Relaxed structures: RhZn7

One point defect at a time was put into RhZn7: Zn vacancy (next to 12 Zn); Rh-on-Zn antisite (next to 12 Zn); Zn vacancy (next to 2 Rh and 10 Zn). The perfect cell has 32 atoms. Its lattice was held, and the atoms relaxed.

RhZn7 (Fm-3m), relaxed in r2SCAN+D3(BJ)-ATM:
{"group": "Fm-3m", "cell": {"a": 7.571}, "sites": [["Rh", "4a", 0, 0, 0], ["Zn", "4b", 0, 0, 0.5], ["Zn", "24d", 0, 0.25, 0.25]]}

A neutral Zn vacancy (next to 12 Zn) in RhZn7 (Fm-3m), 32-atom cell, relaxed in r2SCAN:
{"group": "Pm-3m", "cell": {"a": 7.598}, "sites": [["Rh", "1a", 0, 0, 0], ["Rh", "3c", 0, 0.5, 0.5], ["Zn", "3d", 0, 0, 0.5], ["Zn", "12i", 0, 0.2504, 0.2504], ["Zn", "12j", 0.2536, 0.2536, 0.5]]}

A neutral Zn vacancy (next to 12 Zn) in RhZn7 (Fm-3m), 32-atom cell, relaxed in PBEsol:
{"group": "Pm-3m", "cell": {"a": 7.566}, "sites": [["Rh", "1a", 0, 0, 0], ["Rh", "3c", 0, 0.5, 0.5], ["Zn", "3d", 0, 0, 0.5], ["Zn", "12i", 0, 0.2505, 0.2505], ["Zn", "12j", 0.2539, 0.2539, 0.5]]}

A neutral Zn vacancy (next to 12 Zn) in RhZn7 (Fm-3m), 32-atom cell, relaxed in r2SCAN+D3(BJ)-ATM:
{"group": "Pm-3m", "cell": {"a": 7.571}, "sites": [["Rh", "1a", 0, 0, 0], ["Rh", "3c", 0, 0.5, 0.5], ["Zn", "3d", 0, 0, 0.5], ["Zn", "12i", 0, 0.2504, 0.2504], ["Zn", "12j", 0.2537, 0.2537, 0.5]]}

A neutral Rh-on-Zn antisite (next to 12 Zn) in RhZn7 (Fm-3m), 32-atom cell, relaxed in r2SCAN:
{"group": "Pm-3m", "cell": {"a": 7.598}, "sites": [["Rh", "1a", 0, 0, 0], ["Rh", "1b", 0.5, 0.5, 0.5], ["Rh", "3c", 0, 0.5, 0.5], ["Zn", "3d", 0, 0, 0.5], ["Zn", "12i", 0, 0.2499, 0.2499], ["Zn", "12j", 0.2527, 0.2527, 0.5]]}

A neutral Rh-on-Zn antisite (next to 12 Zn) in RhZn7 (Fm-3m), 32-atom cell, relaxed in PBEsol:
{"group": "Pm-3m", "cell": {"a": 7.566}, "sites": [["Rh", "1a", 0, 0, 0], ["Rh", "1b", 0.5, 0.5, 0.5], ["Rh", "3c", 0, 0.5, 0.5], ["Zn", "3d", 0, 0, 0.5], ["Zn", "12i", 0, 0.2499, 0.2499], ["Zn", "12j", 0.2527, 0.2527, 0.5]]}

A neutral Rh-on-Zn antisite (next to 12 Zn) in RhZn7 (Fm-3m), 32-atom cell, relaxed in r2SCAN+D3(BJ)-ATM:
{"group": "Pm-3m", "cell": {"a": 7.571}, "sites": [["Rh", "1a", 0, 0, 0], ["Rh", "1b", 0.5, 0.5, 0.5], ["Rh", "3c", 0, 0.5, 0.5], ["Zn", "3d", 0, 0, 0.5], ["Zn", "12i", 0, 0.2499, 0.2499], ["Zn", "12j", 0.2525, 0.2525, 0.5]]}

A neutral Zn vacancy (next to 2 Rh and 10 Zn) in RhZn7 (Fm-3m), 32-atom cell, relaxed in r2SCAN:
{"group": "Cmmm", "cell": {"a": 10.746, "b": 10.746, "c": 7.598}, "sites": [["Rh", "4h", 0.2498, 0.5, 0.5], ["Rh", "4i", 0, 0.2588, 0], ["Zn", "2b", 0, 0.5, 0], ["Zn", "2c", 0, 0.5, 0.5], ["Zn", "2d", 0, 0, 0.5], ["Zn", "4e", 0.25, 0.25, 0], ["Zn", "4f", 0.25, 0.25, 0.5], ["Zn", "4g", 0.243, 0, 0], ["Zn", "4j", 0, 0.2485, 0.5], ["Zn", "16r", 0.1212, 0.1237, 0.2436], ["Zn", "16r", 0.1268, 0.375, 0.2512]]}

A neutral Zn vacancy (next to 2 Rh and 10 Zn) in RhZn7 (Fm-3m), 32-atom cell, relaxed in PBEsol:
{"group": "Cmmm", "cell": {"a": 10.7, "b": 10.7, "c": 7.566}, "sites": [["Rh", "4h", 0.2499, 0, 0.5], ["Rh", "4i", 0, 0.2587, 0], ["Zn", "2b", 0, 0.5, 0], ["Zn", "2c", 0, 0.5, 0.5], ["Zn", "2d", 0, 0, 0.5], ["Zn", "4e", 0.25, 0.25, 0], ["Zn", "4f", 0.25, 0.25, 0.5], ["Zn", "4g", 0.2426, 0, 0], ["Zn", "4j", 0, 0.2485, 0.5], ["Zn", "16r", 0.1211, 0.1235, 0.2434], ["Zn", "16r", 0.1268, 0.375, 0.2512]]}

A neutral Zn vacancy (next to 2 Rh and 10 Zn) in RhZn7 (Fm-3m), 32-atom cell, relaxed in r2SCAN+D3(BJ)-ATM:
{"group": "Cmmm", "cell": {"a": 10.707, "b": 10.707, "c": 7.571}, "sites": [["Rh", "4h", 0.25, 0.5, 0.5], ["Rh", "4i", 0, 0.2582, 0], ["Zn", "2b", 0, 0.5, 0], ["Zn", "2c", 0, 0.5, 0.5], ["Zn", "2d", 0, 0, 0.5], ["Zn", "4e", 0.25, 0.25, 0], ["Zn", "4f", 0.25, 0.25, 0.5], ["Zn", "4g", 0.2431, 0, 0], ["Zn", "4j", 0, 0.2486, 0.5], ["Zn", "16r", 0.1212, 0.1236, 0.2436], ["Zn", "16r", 0.1267, 0.375, 0.2512]]}
